Relaxed structures: Ru2GeSn

One point defect at a time was put into Ru2GeSn: Ge vacancy; Sn vacancy; Ru-on-Sn antisite. The perfect cell has 32 atoms. Its lattice was held, and the atoms relaxed.

A neutral Ge vacancy in Ru2GeSn (P4/mmm), 32-atom cell, relaxed in r2SCAN:
{"group": "I4/mmm", "cell": {"a": 8.747, "c": 12.611}, "sites": [["Ge", "2b", 0, 0, 0.5], ["Ge", "4c", 0, 0.5, 0], ["Ge", "8h", 0.2403, 0.2403, 0], ["Ru", "16n", 0, 0.2471, 0.3846], ["Ru", "16n", 0, 0.2574, 0.1178], ["Sn", "4d", 0, 0.5, 0.25], ["Sn", "4e", 0, 0, 0.2402], ["Sn", "8f", 0.25, 0.25, 0.25]]}

A neutral Ge vacancy in Ru2GeSn (P4/mmm), 32-atom cell, relaxed in PBEsol:
{"group": "I4/mmm", "cell": {"a": 8.706, "c": 12.595}, "sites": [["Ge", "2b", 0, 0, 0.5], ["Ge", "4c", 0, 0.5, 0], ["Ge", "8h", 0.2411, 0.2411, 0], ["Ru", "16n", 0, 0.2472, 0.3848], ["Ru", "16n", 0, 0.2566, 0.1173], ["Sn", "4d", 0, 0.5, 0.25], ["Sn", "4e", 0, 0, 0.2407], ["Sn", "8f", 0.25, 0.25, 0.25]]}

A neutral Sn vacancy in Ru2GeSn (P4/mmm), 32-atom cell, relaxed in r2SCAN (doubtful: the result may have an error that comes from the set-up or the analysis):
{"group": "I4/mmm", "cell": {"a": 8.747, "c": 12.611}, "sites": [["Ge", "4d", 0, 0.5, 0.25], ["Ge", "4e", 0, 0, 0.2428], ["Ge", "8f", 0.25, 0.25, 0.25], ["Ru", "16n", 0, 0.2486, 0.3701], ["Ru", "16n", 0, 0.2546, 0.1404], ["Sn", "2b", 0, 0, 0.5], ["Sn", "4c", 0, 0.5, 0], ["Sn", "8h", 0.2364, 0.2364, 0]]}

A neutral Sn vacancy in Ru2GeSn (P4/mmm), 32-atom cell, relaxed in PBEsol (doubtful: the result may have an error that comes from the set-up or the analysis):
{"group": "I4/mmm", "cell": {"a": 8.706, "c": 12.595}, "sites": [["Ge", "4d", 0, 0.5, 0.25], ["Ge", "4e", 0, 0, 0.2434], ["Ge", "8f", 0.25, 0.25, 0.25], ["Ru", "16n", 0, 0.2486, 0.37], ["Ru", "16n", 0, 0.2542, 0.1402], ["Sn", "2b", 0, 0, 0.5], ["Sn", "4c", 0, 0.5, 0], ["Sn", "8h", 0.2362, 0.2362, 0]]}

A neutral Ru-on-Sn antisite in Ru2GeSn (P4/mmm), 32-atom cell, relaxed in r2SCAN (doubtful: the result may have an error that comes from the set-up or the analysis):
{"group": "I4/mmm", "cell": {"a": 8.747, "c": 12.611}, "sites": [["Ge", "4d", 0, 0.5, 0.25], ["Ge", "4e", 0, 0, 0.2491], ["Ge", "8f", 0.25, 0.25, 0.25], ["Ru", "2a", 0, 0, 0], ["Ru", "16n", 0, 0.2454, 0.1396], ["Ru", "16n", 0, 0.2525, 0.3693], ["Sn", "2b", 0, 0, 0.5], ["Sn", "4c", 0, 0.5, 0], ["Sn", "8h", 0.2387, 0.2387, 0]]}

A neutral Ru-on-Sn antisite in Ru2GeSn (P4/mmm), 32-atom cell, relaxed in PBEsol (doubtful: the result may have an error that comes from the set-up or the analysis):
{"group": "I4/mmm", "cell": {"a": 8.706, "c": 12.595}, "sites": [["Ge", "4d", 0, 0.5, 0.25], ["Ge", "4e", 0, 0, 0.2507], ["Ge", "8f", 0.25, 0.25, 0.25], ["Ru", "2a", 0, 0, 0], ["Ru", "16n", 0, 0.2445, 0.1402], ["Ru", "16n", 0, 0.2527, 0.3694], ["Sn", "2b", 0, 0, 0.5], ["Sn", "4c", 0, 0.5, 0], ["Sn", "8h", 0.2381, 0.2381, 0]]}
